Orthorhombic RuCo3PdSi10 from first principles

This crystal was built from RuCo3NiSi10 (Imm2; itself made from CoSi2 by substitution) by replacing Ni by Pd.

r2SCAN: meta-GGA DFT (VASP), gave the structure
PBEsol: plane-wave DFT (VASP), relaxed for itself
MACE-MPA-0: machine-learned potential, relaxed for itself

Computing times, on virtual CPUs of a shared Intel Xeon server
Method | k-points | One run
r2SCAN (VASP) | 8×8×8 | 3.5 min on 16 CPUs
PBEsol (VASP) | 8×8×8 | 2.2 min on 6 CPUs
rSCAN (VASP) | 8×8×8 | 5.2 min on 8 CPUs
MACE-MPA-0 | n/a | under 1 s on 1 CPU
One run is the wall time to compute the 15-atom cell from scratch, at fixed geometry with those k-points, plus any analysis of its bands, orbitals and charges, which differs between methods.

The properties listed below are for a state with no moment on Co. The density of states is a broadened average over interpolated bands, and can be 20% or more from the value at the Fermi level itself. The k-mesh alone can make changes of about 3% in the density of states, so its trend here is hardly resolved.

The crystal is orthorhombic (Imm2). Its primitive cell in extended XYZ format, in Å:
15
Lattice="-3.7991 0 0 0 -5.5472 0 1.8995 2.7736 9.6584" pbc="T T T"
Si 0 1.465 5.946
Si 0 -1.287 1.748
Si -1.9 -1.338 7.735
Si -1.9 -4.023 3.987
Si 0 1.419 9.547
Si 0 -1.465 5.946
Si 0 -4.261 1.748
Si -1.9 1.338 7.735
Si -1.9 -1.525 3.987
Si 0 -1.419 9.547
Co -1.9 -2.774 9.534
Co -1.9 -2.774 5.905
Co 0 0 7.697
Pd 0 0 3.94
Ru -1.9 -2.774 1.923

Formation energy (eV/atom): r2SCAN gives −0.343, PBEsol gives −0.480, MACE-MPA-0 gives −0.394
Volume per atom (Å³): r2SCAN gives 13.57, PBEsol gives 13.54, MACE-MPA-0 gives 13.99
Bulk modulus (GPa): MACE-MPA-0 gives 167
Density of states within 0.4 eV of E_F (states/eV per atom): r2SCAN gives 0.35, PBEsol gives 0.38

It has no band gap in r2SCAN.

At 0 K, MACE-MPA-0 finds it unstable, with imaginary vibration in a supercell of 60 atoms (down to 74i cm⁻¹).